CaPdF6 (Fm-3m)

This crystal was modelled from SrPdF6 (Fm-3m) by replacing Sr by Ca.

Method
The geometry is from r2SCAN (VASP, 520 eV cutoff) under symmetry constraints. Values from the hybrid HSE06 (VASP) and PBEsol (GPAW) follow a separate relaxation.

Computing times, on virtual CPUs of a shared AMD EPYC server
Method | k-points | One run
r2SCAN (VASP) | 6×6×6 | not given
PBEsol (GPAW) | 6×6×6 | 64 s on 2 CPUs
GLLB-SC (GPAW) | 6×6×6 | 98 s on 2 CPUs
HSE06 (VASP) | 3×3×3 | not given
DSH (VASP) | 3×3×3 | not given
PBEsol+DMFT (w2dynamics) | 10×10×10 | not given
One run is the wall time to compute the 8-atom cell from scratch, at fixed geometry with those k-points, plus any analysis of its bands, orbitals and charges, which differs between methods. One run of DSH (VASP) leaves out the run for its permittivity. Semilocal runs correct the energies, forces and stresses of HSE06 (VASP) for a coarse k-mesh, and a single run's time leaves them out. DMFT's k-points and times are for primitive cells, which can have fewer atoms, and one run covers its bands and all the iterations of its loop.

The HSE06 k-mesh is coarse, which can put its gap about 0.05 eV off.

Structure
The crystal is cubic (Fm-3m). Its primitive cell in JSON:
{"lattice_angstrom": [[0.0, 4.1487, 4.1487], [4.1487, 0.0, 4.1487], [4.1487, 4.1487, 0.0]], "species": ["F", "F", "F", "F", "F", "F", "Ca", "Pd"], "fractional": [[0.7301, 0.2699, 0.2699], [0.2699, 0.7301, 0.7301], [0.2699, 0.7301, 0.2699], [0.7301, 0.2699, 0.7301], [0.2699, 0.2699, 0.7301], [0.7301, 0.7301, 0.2699], [0.0, 0.0, 0.0], [0.5, 0.5, 0.5]]}

Stability
At 0 K, r2SCAN finds it unstable, with imaginary vibration at the zone centre (down to 50i cm⁻¹).

Properties
Band gap (eV): r2SCAN gives 2.49, HSE06 gives 4.42, PBEsol gives 1.96
Formation energy (eV/atom): r2SCAN gives −2.508, HSE06 gives −2.401, PBEsol gives −2.260
Volume per atom (Å³): r2SCAN gives 17.85, HSE06 gives 17.86, PBEsol gives 17.71
Bulk modulus (GPa): PBEsol gives 60

In r2SCAN the gap is direct; the valence edge is mainly Pd d and F p; the conduction edge is mainly Pd d and F p. The hybrid DSH in the program VASP disagrees on the band gap, giving 8.38 eV. Dynamical mean-field theory (PBEsol+DMFT in w2dynamics; U = 5.2 eV and J = 0.7 eV on Pd d; a static U of 12 eV on F p) describes the paramagnet at 600 K. Such results depend on U and J, and a gap is typically 0.6 eV off. The paramagnet is an insulator, whose states are 73% Pd d just below the gap and 64% just above. It has a gap of about 3.0 eV and no large unscreened d moment.

Experiment
A sample of this composition has been made, with a cell that fits R-3 (Henkel et al., 1968).